Relaxed structures: InAlP2

In InAlP2, a fraction x of the In atoms was replaced by Ga. Every composition used one cell of 8 atoms with 2 of these sites, and the atoms and the lattice relaxed.

InAlP2 (I-42d), relaxed in BLYP (our DFT code):
{"group": "I-42d", "cell": {"a": 5.813, "c": 11.556}, "sites": [["Al", "4b", 0, 0, 0.5], ["In", "4a", 0, 0, 0], ["P", "8d", 0.22, 0.75, 0.625]]}

InAlP2 (I-42d), relaxed in r2SCAN-L (VASP):
{"group": "I-42d", "cell": {"a": 5.684, "c": 11.289}, "sites": [["Al", "4b", 0, 0, 0.5], ["In", "4a", 0, 0, 0], ["P", "8d", 0.2209, 0.75, 0.625]]}

InAlP2 (I-42d), relaxed in SCAN (VASP):
{"group": "I-42d", "cell": {"a": 5.673, "c": 11.299}, "sites": [["Al", "4b", 0, 0, 0.5], ["In", "4a", 0, 0, 0], ["P", "8d", 0.2229, 0.75, 0.625]]}

InAlP2 (I-42d), relaxed in B1WC (VASP):
{"group": "I-42d", "cell": {"a": 5.647, "c": 11.256}, "sites": [["Al", "4b", 0, 0, 0.5], ["In", "4a", 0, 0, 0], ["P", "8d", 0.224, 0.75, 0.625]]}

InAlP2 (I-42d), relaxed in LDA (SIESTA):
{"group": "I-42d", "cell": {"a": 5.64, "c": 11.255}, "sites": [["Al", "4b", 0, 0, 0.5], ["In", "4a", 0, 0, 0], ["P", "8d", 0.2238, 0.75, 0.625]]}

InGaAl2P4 (I-4), relaxed in BLYP (our DFT code):
{"group": "I-4", "cell": {"a": 5.692, "c": 11.378}, "sites": [["Al", "2b", 0, 0, 0.5], ["Al", "2d", 0, 0.5, 0.75], ["Ga", "2c", 0, 0.5, 0.25], ["In", "2a", 0, 0, 0], ["P", "8g", 0.2334, 0.7626, 0.63]]}

InGaAl2P4 (I-4), relaxed in r2SCAN-L (VASP):
{"group": "I-4", "cell": {"a": 5.565, "c": 11.119}, "sites": [["Al", "2b", 0, 0, 0.5], ["Al", "2d", 0, 0.5, 0.75], ["Ga", "2c", 0, 0.5, 0.25], ["In", "2a", 0, 0, 0], ["P", "8g", 0.235, 0.7636, 0.6305]]}

InGaAl2P4 (I-4), relaxed in SCAN (VASP):
{"group": "I-4", "cell": {"a": 5.556, "c": 11.139}, "sites": [["Al", "2b", 0, 0, 0.5], ["Al", "2d", 0, 0.5, 0.75], ["Ga", "2c", 0, 0.5, 0.25], ["In", "2a", 0, 0, 0], ["P", "8g", 0.2363, 0.7629, 0.6302]]}

InGaAl2P4 (I-4), relaxed in HSE06 (our DFT code):
{"group": "I-4", "cell": {"a": 5.574, "c": 11.15}, "sites": [["Al", "2b", 0, 0, 0.5], ["Al", "2d", 0, 0.5, 0.75], ["Ga", "2c", 0, 0.5, 0.25], ["In", "2a", 0, 0, 0], ["P", "8g", 0.2365, 0.7629, 0.6302]]}

InGaAl2P4 (I-4), relaxed in B1WC (VASP):
{"group": "I-4", "cell": {"a": 5.536, "c": 11.08}, "sites": [["Al", "2b", 0, 0, 0.5], ["Al", "2d", 0, 0.5, 0.75], ["Ga", "2c", 0, 0.5, 0.25], ["In", "2a", 0, 0, 0], ["P", "8g", 0.2367, 0.2375, 0.3696]]}

InGaAl2P4 (I-4), relaxed in LDA (SIESTA):
{"group": "I-4", "cell": {"a": 5.531, "c": 11.074}, "sites": [["Al", "2b", 0, 0, 0.5], ["Al", "2d", 0, 0.5, 0.75], ["Ga", "2c", 0, 0.5, 0.25], ["In", "2a", 0, 0, 0], ["P", "8g", 0.2369, 0.2371, 0.3697]]}

GaAlP2 (I-42d), relaxed in BLYP (our DFT code):
{"group": "I-42d", "cell": {"a": 5.578, "c": 11.166}, "sites": [["Al", "4b", 0, 0, 0.5], ["Ga", "4a", 0, 0, 0], ["P", "8d", 0.2466, 0.75, 0.625]]}

GaAlP2 (I-42d), relaxed in HSE06 (our DFT code):
{"group": "I-42d", "cell": {"a": 5.47, "c": 10.946}, "sites": [["Al", "4b", 0, 0, 0.5], ["Ga", "4a", 0, 0, 0], ["P", "8d", 0.2497, 0.75, 0.625]]}

GaAlP2 (I-42d), relaxed in B1WC (VASP):
{"group": "I-42d", "cell": {"a": 5.435, "c": 10.873}, "sites": [["Al", "4b", 0, 0, 0.5], ["Ga", "4a", 0, 0, 0], ["P", "8d", 0.249, 0.75, 0.125]]}

GaAlP2 (I-42d), relaxed in LDA (SIESTA):
{"group": "I-42d", "cell": {"a": 5.429, "c": 10.865}, "sites": [["Al", "4b", 0, 0, 0.5], ["Ga", "4a", 0, 0, 0], ["P", "8d", 0.2495, 0.75, 0.125]]}
